Relaxed structures: Ba2WO5

In Ba2WO5, one W atom in 4 was replaced by Ti, V or Mo. All runs used one cell of 32 atoms, in which the atoms and the lattice relaxed.

Ti substituting for W in Ba2WO5 (Pnma), 1 in 4, spin-polarized, relaxed in r2SCAN:
32
Lattice="0 -5.7604 0 -7.4933 0 0.053 0.0824 0 -11.4235" pbc="T T T"
O -7.361 -2.864 -11.365
O -7.361 -0.016 -11.365
Ti -1.351 -4.32 -10.671
Ba -4.706 -4.32 -10.494
O -5.271 -1.44 -10.419
O -2.256 -5.712 -9.918
O -2.256 -2.928 -9.918
O -7.215 -4.32 -9.496
Ba -0.113 -1.44 -8.996
Ba -3.854 -1.44 -8.127
O -4.022 -4.32 -7.897
O -6.218 -5.692 -6.924
O -6.218 -2.949 -6.924
Ba -1.411 -4.32 -6.75
O -1.684 -1.44 -6.759
W -5.126 -4.32 -6.405
O -3.747 -2.871 -5.681
O -3.747 -0.009 -5.681
W -2.38 -1.44 -4.944
Ba -6.119 -1.44 -4.678
O -5.773 -4.32 -4.58
O -1.29 -2.825 -4.432
O -1.29 -0.056 -4.432
O -3.451 -1.44 -3.426
Ba -3.54 -4.32 -3.253
Ba -7.403 -4.32 -2.389
O -7.441 -1.44 -2.016
O -5.102 -2.819 -1.399
O -5.102 -0.061 -1.399
O -2.166 -4.32 -0.984
Ba -2.434 -1.44 -0.796
W -6.074 -1.44 -0.728

Ti substituting for W in Ba2WO5 (Pnma), 1 in 4, spin-polarized, relaxed in PBEsol:
32
Lattice="0 -5.7095 0 -7.4171 0 0.0517 0.0803 0 -11.3356" pbc="T T T"
O -7.289 -2.837 -11.276
O -7.289 -0.018 -11.276
Ti -1.336 -4.282 -10.596
Ba -4.668 -4.282 -10.422
O -5.213 -1.427 -10.315
O -2.246 -5.671 -9.847
O -2.246 -2.893 -9.847
O -7.145 -4.282 -9.39
Ba -0.121 -1.427 -8.94
Ba -3.817 -1.427 -8.063
O -3.968 -4.282 -7.852
O -6.176 -5.655 -6.877
O -6.176 -2.91 -6.877
Ba -1.387 -4.282 -6.688
O -1.66 -1.427 -6.723
W -5.076 -4.282 -6.358
O -3.71 -2.845 -5.638
O -3.71 -0.01 -5.638
W -2.35 -1.427 -4.906
Ba -6.064 -1.427 -4.647
O -5.72 -4.282 -4.533
O -1.256 -2.815 -4.399
O -1.256 -0.04 -4.399
O -3.42 -1.427 -3.385
Ba -3.503 -4.282 -3.228
Ba -7.313 -4.282 -2.357
O -7.381 -1.427 -2.026
O -5.04 -2.806 -1.389
O -5.04 -0.049 -1.389
O -2.142 -4.282 -0.992
Ba -2.405 -1.427 -0.791
W -6.023 -1.427 -0.71

Ti substituting for W in Ba2WO5 (Pnma), 1 in 4, spin-polarized, relaxed in r2SCAN+D3(BJ)-ATM:
32
Lattice="0 -5.7428 0 -7.4612 0 0.0531 0.0826 0 -11.3853" pbc="T T T"
O -7.328 -2.859 -11.321
O -7.328 -0.013 -11.321
Ti -1.34 -4.307 -10.626
Ba -4.679 -4.307 -10.469
O -5.233 -1.436 -10.395
O -2.241 -5.696 -9.868
O -2.241 -2.918 -9.868
O -7.17 -4.307 -9.451
Ba -0.106 -1.436 -8.962
Ba -3.842 -1.436 -8.1
O -4.01 -4.307 -7.879
O -6.202 -5.678 -6.898
O -6.202 -2.936 -6.898
Ba -1.396 -4.307 -6.746
O -1.672 -1.436 -6.742
W -5.107 -4.307 -6.383
O -3.731 -2.862 -5.662
O -3.731 -0.009 -5.662
W -2.363 -1.436 -4.929
Ba -6.095 -1.436 -4.651
O -5.752 -4.307 -4.559
O -1.273 -2.82 -4.421
O -1.273 -0.052 -4.421
O -3.429 -1.436 -3.409
Ba -3.52 -4.307 -3.244
Ba -7.374 -4.307 -2.384
O -7.43 -1.436 -2.01
O -5.087 -2.813 -1.413
O -5.087 -0.058 -1.413
O -2.17 -4.307 -0.969
Ba -2.433 -1.436 -0.785
W -6.053 -1.436 -0.733

V substituting for W in Ba2WO5 (Pnma), 1 in 4, spin-polarized, relaxed in r2SCAN:
32
Lattice="0 -5.7553 0 -7.4329 0 0.0375 0.0581 0 -11.431" pbc="T T T"
V -1.436 -4.316 -10.606
Ba -5.012 -4.316 -10.445
O -5.3 -1.439 -10.369
O -2.353 -5.667 -10.063
O -2.353 -2.966 -10.063
O -0.145 -4.316 -9.358
Ba -0.164 -1.439 -9.034
Ba -3.875 -1.439 -8.115
O -3.918 -4.316 -7.922
O -6.118 -5.687 -6.986
O -6.118 -2.945 -6.986
O -1.659 -1.439 -6.774
Ba -1.311 -4.316 -6.731
W -5.033 -4.316 -6.428
O -3.697 -2.872 -5.693
O -3.697 -0.005 -5.693
W -2.342 -1.439 -4.954
Ba -6.066 -1.439 -4.702
O -5.714 -4.316 -4.618
O -1.263 -2.82 -4.428
O -1.263 -0.057 -4.428
O -3.436 -1.439 -3.45
Ba -3.504 -4.316 -3.224
Ba -7.263 -4.316 -2.366
O -7.252 -1.439 -2.191
O -4.999 -2.819 -1.324
O -4.999 -0.059 -1.324
O -2.011 -4.316 -0.935
Ba -2.364 -1.439 -0.894
W -6.062 -1.439 -0.728
O -7.38 -2.818 0.003
O -7.38 -0.059 0.003

V substituting for W in Ba2WO5 (Pnma), 1 in 4, spin-polarized, relaxed in PBEsol:
32
Lattice="0 -5.6975 0 -7.369 0 0.0271 0.042 0 -11.3405" pbc="T T T"
V -1.432 -4.273 -10.536
Ba -4.976 -4.273 -10.375
O -5.256 -1.424 -10.281
O -2.35 -5.622 -9.983
O -2.35 -2.924 -9.983
O -0.14 -4.273 -9.273
Ba -0.173 -1.424 -8.974
Ba -3.855 -1.424 -8.057
O -3.885 -4.273 -7.879
O -6.093 -5.646 -6.938
O -6.093 -2.901 -6.938
Ba -1.307 -4.273 -6.685
O -1.651 -1.424 -6.743
W -5.003 -4.273 -6.382
O -3.673 -2.843 -5.652
O -3.673 -0.006 -5.652
W -2.322 -1.424 -4.921
Ba -6.023 -1.424 -4.671
O -5.673 -4.273 -4.569
O -1.239 -2.809 -4.4
O -1.239 -0.04 -4.4
O -3.415 -1.424 -3.41
Ba -3.475 -4.273 -3.204
Ba -7.202 -4.273 -2.348
O -7.198 -1.424 -2.203
O -4.952 -2.807 -1.322
O -4.952 -0.042 -1.322
O -2.01 -4.273 -0.946
Ba -2.349 -1.424 -0.882
W -6.021 -1.424 -0.726
O -7.334 -2.796 0.003
O -7.334 -0.053 0.003

V substituting for W in Ba2WO5 (Pnma), 1 in 4, spin-polarized, relaxed in r2SCAN+D3(BJ)-ATM:
32
Lattice="0 -5.7361 0 -7.3989 0 0.0371 0.0573 0 -11.4041" pbc="T T T"
V -1.422 -4.302 -10.578
Ba -4.976 -4.302 -10.425
O -5.266 -1.434 -10.351
O -2.34 -5.65 -10.03
O -2.34 -2.954 -10.03
O -0.131 -4.302 -9.33
Ba -0.159 -1.434 -9.008
Ba -3.855 -1.434 -8.1
O -3.897 -4.302 -7.908
O -6.096 -5.673 -6.973
O -6.096 -2.931 -6.973
O -1.643 -1.434 -6.757
Ba -1.297 -4.302 -6.72
W -5.011 -4.302 -6.416
O -3.679 -2.863 -5.68
O -3.679 -0.005 -5.68
W -2.329 -1.434 -4.941
Ba -6.043 -1.434 -4.688
O -5.695 -4.302 -4.608
O -1.251 -2.815 -4.414
O -1.251 -0.053 -4.414
O -3.426 -1.434 -3.439
Ba -3.489 -4.302 -3.215
Ba -7.235 -4.302 -2.365
O -7.236 -1.434 -2.186
O -4.98 -2.812 -1.332
O -4.98 -0.056 -1.332
O -2.014 -4.302 -0.93
Ba -2.362 -1.434 -0.888
W -6.04 -1.434 -0.731
O -7.352 -2.814 0.007
O -7.352 -0.054 0.007

Mo substituting for W in Ba2WO5 (Pnma), 1 in 4, relaxed in r2SCAN:
32
Lattice="0 -5.7428 0 -7.4205 0 0.0051 0.008 0 -11.5112" pbc="T T T"
Mo -1.355 -4.307 -10.733
Ba -5.062 -4.307 -10.546
O -5.354 -1.436 -10.451
O -2.393 -5.686 -10.185
O -2.393 -2.928 -10.185
O -0.189 -4.307 -9.302
Ba -0.15 -1.436 -9.061
Ba -3.88 -1.436 -8.21
O -3.899 -4.307 -7.998
O -6.107 -5.68 -7.079
O -6.107 -2.935 -7.079
O -1.665 -1.436 -6.8
Ba -1.312 -4.307 -6.716
W -5.027 -4.307 -6.513
O -3.709 -2.872 -5.754
O -3.709 0 -5.754
W -2.383 -1.436 -4.996
Ba -6.103 -1.436 -4.78
O -5.75 -4.307 -4.711
O -1.311 -2.813 -4.437
O -1.311 -0.058 -4.437
O -3.507 -1.436 -3.51
Ba -3.553 -4.307 -3.28
Ba -7.242 -4.307 -2.44
O -7.198 -1.436 -2.262
O -5.011 -2.812 -1.306
O -5.011 -0.06 -1.306
O -2.025 -4.307 -1.026
Ba -2.385 -1.436 -0.976
W -6.105 -1.436 -0.747
O -7.412 -2.848 -0.001
O -7.412 -0.024 -0.001

Mo substituting for W in Ba2WO5 (Pnma), 1 in 4, relaxed in PBEsol:
32
Lattice="0 -5.6955 0 -7.3591 0 0.005 0.0078 0 -11.4148" pbc="T T T"
Mo -1.346 -4.272 -10.646
Ba -5.023 -4.272 -10.458
O -5.311 -1.424 -10.346
O -2.389 -5.651 -10.099
O -2.389 -2.892 -10.099
O -0.182 -4.272 -9.209
Ba -0.16 -1.424 -8.989
Ba -3.857 -1.424 -8.137
O -3.866 -4.272 -7.947
O -6.078 -5.647 -7.017
O -6.078 -2.896 -7.017
O -1.652 -1.424 -6.765
Ba -1.307 -4.272 -6.664
W -4.994 -4.272 -6.456
O -3.679 -2.848 -5.705
O -3.679 0 -5.705
W -2.355 -1.424 -4.956
O -5.701 -4.272 -4.65
Ba -6.048 -1.424 -4.741
O -1.277 -2.805 -4.404
O -1.277 -0.043 -4.404
O -3.476 -1.424 -3.463
Ba -3.514 -4.272 -3.256
Ba -7.177 -4.272 -2.418
O -7.144 -1.424 -2.258
O -4.951 -2.803 -1.295
O -4.951 -0.045 -1.295
O -2.011 -4.272 -1.036
Ba -2.361 -1.424 -0.961
W -6.048 -1.424 -0.742
O -7.354 -2.829 0
O -7.354 -0.019 0

Mo substituting for W in Ba2WO5 (Pnma), 1 in 4, relaxed in r2SCAN+D3(BJ)-ATM:
32
Lattice="0 -5.7273 0 -7.3884 0 0.005 0.0077 0 -11.4828" pbc="T T T"
Mo -1.349 -4.295 -10.704
Ba -5.03 -4.295 -10.52
O -5.322 -1.432 -10.43
O -2.386 -5.674 -10.153
O -2.386 -2.917 -10.153
O -0.182 -4.295 -9.274
Ba -0.148 -1.432 -9.036
Ba -3.86 -1.432 -8.193
O -3.874 -4.295 -7.982
O -6.084 -5.667 -7.069
O -6.084 -2.923 -7.069
O -1.648 -1.432 -6.779
Ba -1.3 -4.295 -6.7
W -5.006 -4.295 -6.501
O -3.693 -2.864 -5.74
O -3.693 0 -5.74
W -2.373 -1.432 -4.98
Ba -6.082 -1.432 -4.768
O -5.734 -4.295 -4.704
O -1.303 -2.809 -4.417
O -1.303 -0.055 -4.417
O -3.502 -1.432 -3.499
Ba -3.54 -4.295 -3.269
Ba -7.214 -4.295 -2.437
O -7.177 -1.432 -2.258
O -4.986 -2.807 -1.31
O -4.986 -0.056 -1.31
O -2.026 -4.295 -1.021
Ba -2.378 -1.432 -0.974
W -6.078 -1.432 -0.749
O -7.38 -2.841 0
O -7.38 -0.022 0
